WMoO4 (Amm2)

This crystal was modelled from WMoS4 (Amm2) by replacing S by O.

Method
Structure relaxed by r2SCAN+rVV10 in the program VASP. Also run on that structure: the hybrid HSE06 (VASP) and TM (VASP). Relaxed separately: rev-vdW-DF2 (VASP).

Computing times, on virtual CPUs of a shared Intel Xeon server
Method | k-points | One run
r2SCAN+rVV10 (VASP) | 10×6×6 | 3.2 min on 1 CPU
rev-vdW-DF2 (VASP) | 10×6×6 | 75 s on 1 CPU
r2SCAN (VASP) | 10×6×6 | 2.6 min on 1 CPU
TM (VASP) | 10×6×6 | 2.3 min on 1 CPU
DD-RSH-CAM (VASP) | 6×4×4 | 5.8 min on 16 CPUs
HSE06 (VASP) | 6×4×4 | 4.7 min on 16 CPUs
One run is the wall time to compute the 6-atom cell from scratch, at fixed geometry with those k-points, plus any analysis of its bands, orbitals and charges, which differs between methods. One run of DD-RSH-CAM (VASP) leaves out the run for its permittivity.

Spin-orbit coupling is left out of the properties listed below, though the crystal holds W. TM is Tao and Mo's meta-GGA, which comes from an expansion of the density matrix. TM typically makes a semiconductor's gap 1.0 eV too narrow.

Structure
The crystal is orthorhombic (Amm2). Its primitive cell in JSON:
{"lattice_angstrom": [[2.8207, 0.0, 0.0], [0.0, 4.9926, 2.4364], [0.0, -4.9926, 2.4364]], "species": ["O", "O", "O", "O", "Mo", "W"], "fractional": [[0.0, 0.7938, 0.5483], [0.0, 0.5483, 0.7938], [0.5, 0.2881, 0.0429], [0.5, 0.0429, 0.2881], [0.5, 0.5037, 0.5037], [0.0, 0.0, 0.0]]}

Mo has 6 O at 2.04 to 2.05 Å; W has 6 O at 2.02 to 2.03 Å.

Properties
Property | r2SCAN+rVV10 | HSE06 | rev-vdW-DF2 | TM
Band gap (eV) | 0.86 | 1.35 | 0.77 | 0.73
Formation energy (eV/atom) | −2.094 | n/a | −2.078 | n/a
Volume per atom (Å³) | 11.44 | n/a | 11.64 | n/a
Harmonic-mean hole mass (m_e) | 0.49 | n/a | 0.49 | 0.48
Highest TO phonon at Γ (cm⁻¹) | n/a | n/a | 707 | n/a

In r2SCAN+rVV10 the gap is indirect; the valence edge is mainly O p, Mo d and W d; the conduction edge is mainly Mo d and W d.

Stability
At 0 K, rev-vdW-DF2 finds it unstable against strain.